Crystal record: HfZrVN2 (Cm)

This crystal was built from Zr2TiN2 (C2/m) by replacing 50% of the Zr by Hf in an ordered pattern, then replacing Ti by V.

Method
The geometry is from r2SCAN (VASP, 520 eV cutoff) under symmetry constraints. Values from the machine-learned potential MACE-MPA-0 and SOGGA (VASP) follow a separate relaxation.

Computing times, on virtual CPUs of a shared Intel Xeon server
Method | k-points | One run
r2SCAN (VASP) | 8×8×6 | not given
SOGGA (VASP) | 8×8×6 | not given
MACE-MPA-0 | n/a | under 1 s on 1 CPU
PBEsol+DMFT (w2dynamics) | 8×8×6 | 12 min on 8 CPUs
One run is the wall time to compute the 10-atom cell from scratch, at fixed geometry with those k-points, plus any analysis of its bands, orbitals and charges, which differs between methods. DMFT's k-points and times are for primitive cells, which can have fewer atoms, and one run covers its bands and all the iterations of its loop.

SOGGA is a GGA for solids, which keeps the gradient expansion to second order. The density of states is a broadened average over interpolated bands, and can be 20% or more from the value at the Fermi level itself.

Properties
Property | Method and value
Formation energy (eV/atom) | r2SCAN gives −1.571, MACE-MPA-0 gives −1.359, SOGGA gives −1.563
Volume per atom (Å³) | r2SCAN gives 12.67, MACE-MPA-0 gives 12.87, SOGGA gives 12.37
Bulk modulus (GPa) | MACE-MPA-0 gives 219
Density of states at E_F (states/eV per atom) | r2SCAN gives 0.39, SOGGA gives 0.39

It has no band gap in r2SCAN, and the states at the Fermi level are mainly V d. Dynamical mean-field theory (PBEsol+DMFT in w2dynamics; U = 5.8 eV and J = 0.64 eV on V d; a static U of 6 eV on N p) describes the paramagnet at 600 K. Such results depend on U and J, and some true Mott insulators stay metals. The paramagnet is a Fermi liquid. It has a mass enhancement of 1.2 and no large unscreened d moment.

Stability
At 0 K, MACE-MPA-0 finds no imaginary vibration in a supercell of 80 atoms.

Structure
data_HfZrVN2
_symmetry_space_group_name_H-M 'Cm'
_symmetry_Int_Tables_number 8
_cell_length_a 9.973
_cell_length_b 4.603
_cell_length_c 6.121
_cell_angle_alpha 90
_cell_angle_beta 115.6
_cell_angle_gamma 90
loop_
_atom_site_label
_atom_site_fract_x
_atom_site_fract_y
_atom_site_fract_z
N1 0.1694 0 0.0844
N2 0.828 0 0.9113
N3 0.4946 0 0.7498
N4 0.5095 0 0.2532
V1 0.3615 0 0.3959
V2 0.6389 0 0.6037
Zr1 0.0246 0 0.276
Hf1 0.9742 0 0.7271
Zr2 0.3209 0 0.8893
Hf2 0.6782 0 0.1093